Relaxed structures: ZrB2

The amount of Cu in ZrB2 was varied, by putting it in place of one Zr atom in cells of 24 and 12 atoms. In each cell the atoms and the lattice relaxed.

Cu substituting for Zr in ZrB2 (P6/mmm), 12.5% Cu, relaxed in r2SCAN:
{"group": "P6mm", "cell": {"a": 6.293, "c": 7.125}, "sites": [["B", "2b", "1/3", "2/3", 0.2479], ["B", "2b", "1/3", "2/3", 0.744], ["B", "6e", 0.1662, 0.3323, 0.747], ["B", "6e", 0.1674, 0.3347, 0.2485], ["Cu", "1a", 0, 0, 0.0582], ["Zr", "1a", 0, 0, 0.4976], ["Zr", "3c", 0, 0.5, 0.4968], ["Zr", "3c", 0, 0.5, 0.9956]]}

Cu substituting for Zr in ZrB2 (P6/mmm), 12.5% Cu, relaxed in PBEsol:
{"group": "P6mm", "cell": {"a": 6.266, "c": 7.031}, "sites": [["B", "2b", "1/3", "2/3", 0.2479], ["B", "2b", "1/3", "2/3", 0.7454], ["B", "6e", 0.1663, 0.3326, 0.7473], ["B", "6e", 0.1672, 0.3344, 0.2486], ["Cu", "1a", 0, 0, 0.0484], ["Zr", "1a", 0, 0, 0.4978], ["Zr", "3c", 0, 0.5, 0.4973], ["Zr", "3c", 0, 0.5, 0.9964]]}

Cu substituting for Zr in ZrB2 (P6/mmm), 12.5% Cu, relaxed in r2SCAN+SOC:
{"group": "P6mm", "cell": {"a": 6.293, "c": 7.124}, "sites": [["B", "2b", "1/3", "2/3", 0.2479], ["B", "2b", "1/3", "2/3", 0.744], ["B", "6e", 0.1662, 0.3324, 0.747], ["B", "6e", 0.1673, 0.3347, 0.2485], ["Cu", "1a", 0, 0, 0.0581], ["Zr", "1a", 0, 0, 0.4976], ["Zr", "3c", 0, 0.5, 0.4968], ["Zr", "3c", 0, 0.5, 0.9956]]}

Cu substituting for Zr in ZrB2 (P6/mmm), 12.5% Cu, relaxed in HSE06:
{"group": "P6mm", "cell": {"a": 6.28, "c": 7.067}, "sites": [["B", "2b", "1/3", "2/3", 0.2493], ["B", "2b", "1/3", "2/3", 0.745], ["B", "6e", 0.1664, 0.3329, 0.7474], ["B", "6e", 0.1673, 0.3346, 0.2492], ["Cu", "1a", 0, 0, 0.0398], ["Zr", "1a", 0, 0, 0.4977], ["Zr", "3c", 0, 0.5, 0.4977], ["Zr", "3c", 0, 0.5, 0.9969]]}

Cu substituting for Zr in ZrB2 (P6/mmm), 25% Cu, relaxed in r2SCAN:
{"group": "Fmm2", "cell": {"a": 6.248, "b": 10.775, "c": 7.137}, "sites": [["B", "8c", 0, 0.1665, 0.2498], ["B", "8c", 0, 0.1666, 0.749], ["B", "16e", 0.2487, 0.0821, 0.2475], ["Cu", "4a", 0, 0, 0.9587], ["Zr", "4a", 0, 0, 0.4991], ["Zr", "8b", 0.25, 0.25, 0]]}

Cu substituting for Zr in ZrB2 (P6/mmm), 25% Cu, relaxed in PBEsol:
{"group": "Fmm2", "cell": {"a": 6.222, "b": 10.729, "c": 7.038}, "sites": [["B", "8c", 0, 0.1665, 0.249], ["B", "8c", 0, 0.1665, 0.7477], ["B", "16e", 0.249, 0.0821, 0.247], ["Cu", "4a", 0, 0, 0.9683], ["Zr", "4a", 0, 0, 0.4983], ["Zr", "8b", 0.25, 0.25, 0.4987]]}

Cu substituting for Zr in ZrB2 (P6/mmm), 25% Cu, relaxed in r2SCAN+SOC:
{"group": "Fmm2", "cell": {"a": 6.249, "b": 10.775, "c": 7.135}, "sites": [["B", "8c", 0, 0.1665, 0.2497], ["B", "8c", 0, 0.1666, 0.749], ["B", "16e", 0.2487, 0.0821, 0.2475], ["Cu", "4a", 0, 0, 0.9588], ["Zr", "4a", 0, 0, 0.499], ["Zr", "8b", 0.25, 0.25, 0.5]]}
